Relaxed structures: La2MgZnN

Hydrostatic pressure was applied to La2MgZnN. The atoms and the lattice relaxed at each pressure.

La2MgZnN (P4/mmm), relaxed in PBEsol (VASP):
{"group": "P4/mmm", "cell": {"a": 5.097, "c": 4.217}, "sites": [["La", "2e", 0, 0.5, 0.5], ["Mg", "1a", 0, 0, 0], ["N", "1b", 0, 0, 0.5], ["Zn", "1c", 0.5, 0.5, 0]]}

La2MgZnN (P4/mmm), relaxed in LDA (our DFT code):
{"group": "P4/mmm", "cell": {"a": 5.06, "c": 4.152}, "sites": [["La", "2e", 0, 0.5, 0.5], ["Mg", "1a", 0, 0, 0], ["N", "1b", 0, 0, 0.5], ["Zn", "1c", 0.5, 0.5, 0]]}

La2MgZnN (P4/mmm), relaxed in rMS-RPBEl (VASP):
{"group": "P4/mmm", "cell": {"a": 5.162, "c": 4.289}, "sites": [["La", "2e", 0, 0.5, 0.5], ["Mg", "1a", 0, 0, 0], ["N", "1b", 0, 0, 0.5], ["Zn", "1c", 0.5, 0.5, 0]]}

La2MgZnN (P4/mmm), relaxed in HISS (our DFT code):
{"group": "P4/mmm", "cell": {"a": 5.173, "c": 4.26}, "sites": [["La", "2e", 0, 0.5, 0.5], ["Mg", "1a", 0, 0, 0], ["N", "1b", 0, 0, 0.5], ["Zn", "1c", 0.5, 0.5, 0]]}

La2MgZnN (P4/mmm), relaxed in AM05 (SIESTA):
{"group": "P4/mmm", "cell": {"a": 5.105, "c": 4.249}, "sites": [["La", "2e", 0, 0.5, 0.5], ["Mg", "1a", 0, 0, 0], ["N", "1b", 0, 0, 0.5], ["Zn", "1c", 0.5, 0.5, 0]]}

La2MgZnN (P4/mmm), at 1.5 GPa, relaxed in PBEsol (VASP):
{"group": "P4/mmm", "cell": {"a": 5.066, "c": 4.184}, "sites": [["La", "2e", 0, 0.5, 0.5], ["Mg", "1a", 0, 0, 0], ["N", "1b", 0, 0, 0.5], ["Zn", "1c", 0.5, 0.5, 0]]}

La2MgZnN (P4/mmm), at 1.5 GPa, relaxed in LDA (our DFT code):
{"group": "P4/mmm", "cell": {"a": 5.031, "c": 4.121}, "sites": [["La", "2e", 0, 0.5, 0.5], ["Mg", "1a", 0, 0, 0], ["N", "1b", 0, 0, 0.5], ["Zn", "1c", 0.5, 0.5, 0]]}

La2MgZnN (P4/mmm), at 1.5 GPa, relaxed in r2SCAN (our DFT code):
{"group": "P4/mmm", "cell": {"a": 5.139, "c": 4.211}, "sites": [["La", "2e", 0, 0.5, 0.5], ["Mg", "1a", 0, 0, 0], ["N", "1b", 0, 0, 0.5], ["Zn", "1c", 0.5, 0.5, 0]]}

La2MgZnN (P4/mmm), at 1.5 GPa, relaxed in rMS-RPBEl (VASP):
{"group": "P4/mmm", "cell": {"a": 5.13, "c": 4.246}, "sites": [["La", "2e", 0, 0.5, 0.5], ["Mg", "1a", 0, 0, 0], ["N", "1b", 0, 0, 0.5], ["Zn", "1c", 0.5, 0.5, 0]]}

La2MgZnN (P4/mmm), at 1.5 GPa, relaxed in HISS (our DFT code):
{"group": "P4/mmm", "cell": {"a": 5.141, "c": 4.224}, "sites": [["La", "2e", 0, 0.5, 0.5], ["Mg", "1a", 0, 0, 0], ["N", "1b", 0, 0, 0.5], ["Zn", "1c", 0.5, 0.5, 0]]}

La2MgZnN (P4/mmm), at 1.5 GPa, relaxed in HSE06 (our DFT code):
{"group": "P4/mmm", "cell": {"a": 5.135, "c": 4.223}, "sites": [["La", "2e", 0, 0.5, 0.5], ["Mg", "1a", 0, 0, 0], ["N", "1b", 0, 0, 0.5], ["Zn", "1c", 0.5, 0.5, 0]]}

La2MgZnN (P4/mmm), at 3 GPa, relaxed in PBEsol (VASP):
{"group": "P4/mmm", "cell": {"a": 5.037, "c": 4.153}, "sites": [["La", "2e", 0, 0.5, 0.5], ["Mg", "1a", 0, 0, 0], ["N", "1b", 0, 0, 0.5], ["Zn", "1c", 0.5, 0.5, 0]]}

La2MgZnN (P4/mmm), at 3 GPa, relaxed in LDA (our DFT code):
{"group": "P4/mmm", "cell": {"a": 5.004, "c": 4.093}, "sites": [["La", "2e", 0, 0.5, 0.5], ["Mg", "1a", 0, 0, 0], ["N", "1b", 0, 0, 0.5], ["Zn", "1c", 0.5, 0.5, 0]]}

La2MgZnN (P4/mmm), at 3 GPa, relaxed in r2SCAN (our DFT code):
{"group": "P4/mmm", "cell": {"a": 5.108, "c": 4.181}, "sites": [["La", "2e", 0, 0.5, 0.5], ["Mg", "1a", 0, 0, 0], ["N", "1b", 0, 0, 0.5], ["Zn", "1c", 0.5, 0.5, 0]]}

La2MgZnN (P4/mmm), at 3 GPa, relaxed in rMS-RPBEl (VASP):
{"group": "P4/mmm", "cell": {"a": 5.099, "c": 4.211}, "sites": [["La", "2e", 0, 0.5, 0.5], ["Mg", "1a", 0, 0, 0], ["N", "1b", 0, 0, 0.5], ["Zn", "1c", 0.5, 0.5, 0]]}

La2MgZnN (P4/mmm), at 3 GPa, relaxed in HISS (our DFT code):
{"group": "P4/mmm", "cell": {"a": 5.112, "c": 4.192}, "sites": [["La", "2e", 0, 0.5, 0.5], ["Mg", "1a", 0, 0, 0], ["N", "1b", 0, 0, 0.5], ["Zn", "1c", 0.5, 0.5, 0]]}

La2MgZnN (P4/mmm), at 3 GPa, relaxed in HSE06 (our DFT code):
{"group": "P4/mmm", "cell": {"a": 5.105, "c": 4.191}, "sites": [["La", "2e", 0, 0.5, 0.5], ["Mg", "1a", 0, 0, 0], ["N", "1b", 0, 0, 0.5], ["Zn", "1c", 0.5, 0.5, 0]]}

La2MgZnN (P4/mmm), at 4.5 GPa, relaxed in PBEsol (VASP):
{"group": "P4/mmm", "cell": {"a": 5.011, "c": 4.125}, "sites": [["La", "2e", 0, 0.5, 0.5], ["Mg", "1a", 0, 0, 0], ["N", "1b", 0, 0, 0.5], ["Zn", "1c", 0.5, 0.5, 0]]}

La2MgZnN (P4/mmm), at 4.5 GPa, relaxed in LDA (our DFT code):
{"group": "P4/mmm", "cell": {"a": 4.979, "c": 4.066}, "sites": [["La", "2e", 0, 0.5, 0.5], ["Mg", "1a", 0, 0, 0], ["N", "1b", 0, 0, 0.5], ["Zn", "1c", 0.5, 0.5, 0]]}

La2MgZnN (P4/mmm), at 4.5 GPa, relaxed in r2SCAN (our DFT code):
{"group": "P4/mmm", "cell": {"a": 5.08, "c": 4.153}, "sites": [["La", "2e", 0, 0.5, 0.5], ["Mg", "1a", 0, 0, 0], ["N", "1b", 0, 0, 0.5], ["Zn", "1c", 0.5, 0.5, 0]]}

La2MgZnN (P4/mmm), at 4.5 GPa, relaxed in rMS-RPBEl (VASP):
{"group": "P4/mmm", "cell": {"a": 5.069, "c": 4.18}, "sites": [["La", "2e", 0, 0.5, 0.5], ["Mg", "1a", 0, 0, 0], ["N", "1b", 0, 0, 0.5], ["Zn", "1c", 0.5, 0.5, 0]]}

La2MgZnN (P4/mmm), at 4.5 GPa, relaxed in HISS (our DFT code):
{"group": "P4/mmm", "cell": {"a": 5.084, "c": 4.163}, "sites": [["La", "2e", 0, 0.5, 0.5], ["Mg", "1a", 0, 0, 0], ["N", "1b", 0, 0, 0.5], ["Zn", "1c", 0.5, 0.5, 0]]}

La2MgZnN (P4/mmm), at 4.5 GPa, relaxed in HSE06 (our DFT code):
{"group": "P4/mmm", "cell": {"a": 5.076, "c": 4.161}, "sites": [["La", "2e", 0, 0.5, 0.5], ["Mg", "1a", 0, 0, 0], ["N", "1b", 0, 0, 0.5], ["Zn", "1c", 0.5, 0.5, 0]]}

La2MgZnN (P4/mmm), at 4.5 GPa, relaxed in AM05 (SIESTA):
{"group": "P4/mmm", "cell": {"a": 5.017, "c": 4.158}, "sites": [["La", "2e", 0, 0.5, 0.5], ["Mg", "1a", 0, 0, 0], ["N", "1b", 0, 0, 0.5], ["Zn", "1c", 0.5, 0.5, 0]]}
